Relaxed structures: KTaO3

In KTaO3, one O atom in 24 was replaced by N or As. All runs used one cell of 40 atoms, in which the atoms and the lattice relaxed.

N substituting for O in KTaO3 (Pm-3m), 1 in 24, spin-polarized, relaxed in PBEsol (VASP):
{"group": "P4/mmm", "cell": {"a": 7.984, "c": 8.016}, "sites": [["K", "4j", 0.2515, 0.2515, 0], ["K", "4k", 0.2502, 0.2502, 0.5], ["N", "1a", 0, 0, 0], ["O", "1b", 0, 0, 0.5], ["O", "1c", 0.5, 0.5, 0], ["O", "1d", 0.5, 0.5, 0.5], ["O", "2e", 0, 0.5, 0.5], ["O", "2f", 0, 0.5, 0], ["O", "8s", 0, 0.2508, 0.2506], ["O", "8t", 0.2501, 0.5, 0.2501], ["Ta", "2g", 0, 0, 0.2514], ["Ta", "2h", 0.5, 0.5, 0.2502], ["Ta", "4i", 0, 0.5, 0.2499]]}
